Crystal record: Ga2Al2S2Te3Se (P1)

This crystal was derived from GaAlSSe2 (Cc; itself made from Ga2Se3 by substitution) by replacing 75% of the Se by Te in an ordered pattern.

r2SCAN: meta-GGA DFT (our DFT code), gave the structure
HSE06: hybrid DFT (our DFT code), at the r2SCAN geometry
PBEsol: plane-wave DFT (our DFT code), relaxed for itself

Computing times, on virtual CPUs of a shared AMD EPYC server
Method | k-points | One run
r2SCAN (our DFT code) | 5×5×4 | 3.1 min on 1 CPU
PBEsol (our DFT code) | 5×5×4 | 85 s on 1 CPU
MS2 (GPAW) | 5×5×4 | not given
HSE06 (our DFT code) | 3×3×2 | 72 s on 1 CPU
DD-RSH-CAM (our DFT code) | 3×3×2 | 97 s on 1 CPU
One run is the wall time to compute the 10-atom cell from scratch, at fixed geometry with those k-points, plus any analysis of its bands, orbitals and charges, which differs between methods. One run of DD-RSH-CAM (our DFT code) leaves out the run for its permittivity.

Spin-orbit coupling is left out of the properties listed below, though the crystal holds Te. The formation energy's elemental references include the S8 molecule.

{"space_group": "P1 (No. 1)", "abc_angstrom": [6.913, 6.962, 7.038], "angles": [72.35, 81.44, 60.74], "sites": [["Al", "1a", 0.4946, 0.7105, 0.4953], ["Al", "1a", 0.5221, 0.1953, 0.0005], ["S", "1a", 0.1917, 0.7573, 0.3773], ["S", "1a", 0.8203, 0.9425, 0.8847], ["Ga", "1a", 0.1667, 0.4345, 0.4931], ["Ga", "1a", 0.8218, 0.6079, 0.0062], ["Te", "1a", 0.1433, 0.2593, 0.8827], ["Se", "1a", 0.8424, 0.4421, 0.3723], ["Te", "1a", 0.5289, 0.0928, 0.3934], ["Te", "1a", 0.4681, 0.6174, 0.8898]]}

At 0 K, r2SCAN finds no imaginary vibration at the zone centre. Its r2SCAN energy of mixing from GaAlSSe2 and GaAlSTe2 in the Cc structure is +11 meV/atom.

Band gap (eV): r2SCAN gives 2.30, HSE06 gives 2.80, PBEsol gives 1.73
Formation energy (eV/atom): r2SCAN gives −0.704, PBEsol gives −0.543
Volume per atom (Å³): r2SCAN gives 28.16, PBEsol gives 27.09
Mean static permittivity: r2SCAN gives 9.6, PBEsol gives 11.1

In r2SCAN the valence edge is mainly Te p and S p.